Computed properties of CoPtPdNi5 (P4/mmm)

CoPtPdNi5 was modelled from FePtPdNi5 (P4/mmm; itself made from Ni3Fe by substitution) by replacing Fe by Co.

VASP relaxed the cell in PBEsol, with PBE PAW potentials (Co, Ni, Pd, Pt), a 500 eV cutoff, Gaussian smearing of 0.1 eV. A copy was also relaxed with the machine-learned potential PET-OMat-S.

Computing times, on virtual CPUs of a shared Intel Xeon server
Method | k-points | One run
PBEsol (VASP) | 10×10×5 | not given
rSCAN (Quantum ESPRESSO) | 10×10×5 | 20 min on 16 CPUs
TM (VASP) | 10×10×5 | not given
PET-OMat-S | n/a | under 1 s on 1 CPU
PBEsol+DMFT (w2dynamics) | 12×12×6 | not given
One run is the wall time to compute the 8-atom cell from scratch, at fixed geometry with those k-points, plus any analysis of its bands, orbitals and charges, which differs between methods. DMFT's k-points and times are for primitive cells, which can have fewer atoms, and one run covers its bands and all the iterations of its loop.

The anisotropy is the energy with the spins across an axis, as a mean over such directions, less that with them along it. Here that axis is the crystal's main axis of symmetry. It is the spin-orbit part alone, with no dipolar or shape energy, for a perfectly ordered crystal at 0 K, from the magnetic force theorem on a finer k-mesh than the one listed (in the first method, 18×18×9). In tests on 17 metals, PBEsol gave the measured sign for 16, but came within a factor of two for only 10. Bulk CoPtPdNi5 was computed with parallel spins. At its relaxed geometry under PBEsol, one antiparallel start ends within 15 meV per magnetic atom, so the true order is left open.

{"space_group": "P4/mmm (No. 123)", "abc_angstrom": [3.668, 3.668, 6.908], "angles": [90, 90, 90], "sites": [["Co", "1b", 0, 0, 0.5], ["Ni", "4i", 0, 0.5, 0.2695], ["Ni", "1d", 0.5, 0.5, 0.5], ["Pd", "1c", 0.5, 0.5, 0], ["Pt", "1a", 0, 0, 0]]}

Formation energy (eV/atom): PBEsol gives 0.012, PET-OMat-S gives 0.002
Spin moment per atom (μB): PBEsol gives 0.71
Volume per atom (Å³): PBEsol gives 11.62, PET-OMat-S gives 12.07
Magnetocrystalline anisotropy (positive for an easy axis), in meV/atom: PBEsol gives −0.040

It has no band gap in PBEsol, and the states at the Fermi level are mainly Ni d. With levels on about a quarter more k-points along each axis than its usual fine mesh, PBEsol gives a magnetocrystalline anisotropy (positive for an easy axis) of −0.025 meV/atom. The hybrid HSE06 in the program VASP has no result, as it failed a test of convergence. Dynamical mean-field theory (PBEsol+DMFT in w2dynamics; U = 7.3 eV and J = 0.88 eV on Co d; U = 8.5 eV and J = 0.93 eV on Ni d; U = 5.1 eV and J = 0.7 eV on Pd d) describes the paramagnet at 600 K. Such results depend on U and J. The paramagnet is a metal whose carriers scatter off the localised d electrons of Co, so no mass enhancement is given. It has unscreened d moments of up to 1.6 μB.

At 0 K, PET-OMat-S finds no imaginary vibration in a supercell of 32 atoms.